Relaxed structures: Mn2As3P5

In Mn2As3P5, every Mn atom was replaced by Tc or Re. Each began in the structure of Mn2As3P5, and the atoms and the lattice relaxed within its symmetry.

Mn2As3P5 (P1), relaxed in GAM (VASP):
10
Lattice="-5.1941 0.0181 -0.0141 0.4231 -2.1581 5.5027 2.5842 5.354 0.0122" pbc="T T T"
As -1.542 4.31 0.942
As 1.127 2.301 1.095
Mn -0.499 0.638 1.295
P 0.565 4.484 1.746
P -1.888 2.252 1.981
P -0.221 0.946 3.544
P -2.799 -1.187 3.78
Mn -1.724 2.524 4.21
P -3.301 0.91 4.342
As -0.653 -1.109 4.569

Mn2As3P5 (P1), relaxed in HISS (our DFT code):
10
Lattice="-5.2205 0.0036 -0.0307 0.4368 -2.1871 5.502 2.6124 5.3777 -0.0026" pbc="T T T"
As -1.554 4.345 0.911
As 1.135 2.314 1.083
Mn -0.489 0.642 1.259
P 0.561 4.487 1.697
P -1.935 2.3 1.919
P -0.172 0.883 3.575
P -2.764 -1.227 3.781
Mn -1.71 2.518 4.211
P -3.295 0.869 4.347
As -0.632 -1.161 4.561

Tc2As3P5 (P1), relaxed in PBEsol (our DFT code):
10
Lattice="-5.3449 0.0114 -0.0101 0.427 -2.2661 5.6759 2.6673 5.5617 -0.0152" pbc="T T T"
As -1.544 4.449 0.967
As 1.183 2.401 1.106
Tc -0.495 0.652 1.308
P 0.579 4.608 1.77
P -1.989 2.382 1.98
P -0.192 0.916 3.695
P -2.873 -1.237 3.899
Tc -1.787 2.613 4.347
P -3.415 0.906 4.49
As -0.72 -1.155 4.691

Tc2As3P5 (P1), relaxed in HSE06 (our DFT code):
10
Lattice="-5.3411 0.01 -0.0063 0.4221 -2.2666 5.6795 2.6668 5.5644 -0.0169" pbc="T T T"
As -1.552 4.456 0.973
As 1.178 2.416 1.102
Tc -0.499 0.658 1.305
P 0.563 4.609 1.767
P -2.001 2.401 1.972
P -0.185 0.898 3.707
P -2.854 -1.237 3.905
Tc -1.784 2.61 4.354
P -3.414 0.888 4.506
As -0.713 -1.159 4.689

Tc2As3P5 (P1), relaxed in HISS (our DFT code):
10
Lattice="-5.3206 0.0082 -0.0061 0.4196 -2.2619 5.6628 2.6584 5.5496 -0.0187" pbc="T T T"
As -1.547 4.442 0.971
As 1.176 2.419 1.095
Tc -0.498 0.658 1.298
P 0.552 4.591 1.759
P -2.001 2.405 1.959
P -0.179 0.882 3.702
P -2.83 -1.232 3.893
Tc -1.775 2.6 4.343
P -3.404 0.87 4.497
As -0.708 -1.157 4.672

Re2As3P5 (P1), relaxed in PBEsol (our DFT code):
10
Lattice="-5.3502 0.0132 -0.0046 0.4223 -2.2645 5.7027 2.6681 5.5754 -0.0105" pbc="T T T"
As -1.54 4.455 0.984
As 1.186 2.409 1.107
Re -0.499 0.652 1.316
P 0.58 4.613 1.788
P -1.988 2.39 2.005
P -0.204 0.927 3.704
P -2.885 -1.226 3.92
Re -1.794 2.626 4.377
P -3.423 0.918 4.523
As -0.733 -1.143 4.712

Re2As3P5 (P1), relaxed in GAM (VASP):
10
Lattice="-5.3238 0.0139 0.0147 0.3999 -2.2347 5.6973 2.6542 5.5576 0.0022" pbc="T T T"
As -1.543 4.435 1.022
As 1.183 2.435 1.113
Re -0.517 0.655 1.331
P 0.557 4.611 1.818
P -1.976 2.387 2.035
P -0.216 0.936 3.706
P -2.873 -1.19 3.918
Re -1.799 2.624 4.39
P -3.426 0.907 4.538
As -0.739 -1.115 4.701

Re2As3P5 (P1), relaxed in HSE06 (our DFT code):
10
Lattice="-5.3441 0.013 -0.0017 0.4186 -2.2645 5.7041 2.6653 5.5753 -0.0121" pbc="T T T"
As -1.546 4.46 0.988
As 1.18 2.422 1.106
Re -0.501 0.658 1.314
P 0.566 4.613 1.784
P -1.998 2.407 1.997
P -0.199 0.909 3.716
P -2.865 -1.229 3.925
Re -1.791 2.624 4.381
P -3.42 0.902 4.534
As -0.727 -1.147 4.708

Re2As3P5 (P1), relaxed in HISS (our DFT code):
10
Lattice="-5.3199 0.0127 0.0007 0.4141 -2.2566 5.6826 2.6534 5.5552 -0.0135" pbc="T T T"
As -1.541 4.444 0.987
As 1.175 2.422 1.098
Re -0.501 0.658 1.307
P 0.555 4.593 1.775
P -1.996 2.407 1.984
P -0.196 0.896 3.707
P -2.843 -1.222 3.91
Re -1.783 2.614 4.367
P -3.407 0.888 4.524
As -0.723 -1.143 4.688

Tc2As3P5 (P1), held on the lattice of Mn2As3P5, relaxed in r2SCAN (our DFT code):
10
Lattice="-5.2561 0.017 -0.0269 0.441 -2.1792 5.5564 2.6164 5.3918 0.0125" pbc="T T T"
As -1.501 4.319 0.958
As 1.173 2.329 1.097
Tc -0.482 0.634 1.281
P 0.565 4.469 1.753
P -1.975 2.318 1.932
P -0.157 0.905 3.633
P -2.807 -1.183 3.809
Tc -1.747 2.556 4.265
P -3.353 0.899 4.392
As -0.711 -1.1 4.59

Tc2As3P5 (P1), held on the lattice of Mn2As3P5, relaxed in PBEsol (our DFT code):
10
Lattice="-5.2227 0.0184 -0.0394 0.4522 -2.1814 5.504 2.5983 5.3564 0.003" pbc="T T T"
As -1.475 4.27 0.927
As 1.181 2.29 1.081
Tc -0.464 0.614 1.263
P 0.586 4.424 1.728
P -1.942 2.277 1.906
P -0.161 0.911 3.584
P -2.806 -1.176 3.765
Tc -1.736 2.539 4.21
P -3.332 0.904 4.327
As -0.71 -1.088 4.548

Tc2As3P5 (P1), held on the lattice of Mn2As3P5, relaxed in HSE06 (our DFT code):
10
Lattice="-5.2302 0.0103 -0.0342 0.4439 -2.1889 5.5145 2.6104 5.3791 -0.0002" pbc="T T T"
As -1.484 4.291 0.935
As 1.175 2.316 1.08
Tc -0.471 0.624 1.264
P 0.577 4.446 1.724
P -1.953 2.3 1.903
P -0.158 0.894 3.599
P -2.795 -1.19 3.777
Tc -1.732 2.539 4.22
P -3.333 0.883 4.349
As -0.704 -1.101 4.551

Tc2As3P5 (P1), held on the lattice of Mn2As3P5, relaxed in HISS (our DFT code):
10
Lattice="-5.2204 0.0022 -0.0306 0.4361 -2.1879 5.5015 2.6138 5.3789 -0.0033" pbc="T T T"
As -1.481 4.286 0.937
As 1.174 2.325 1.073
Tc -0.473 0.626 1.258
P 0.572 4.442 1.716
P -1.954 2.306 1.894
P -0.154 0.881 3.595
P -2.782 -1.193 3.77
Tc -1.725 2.531 4.213
P -3.327 0.865 4.346
As -0.702 -1.102 4.535
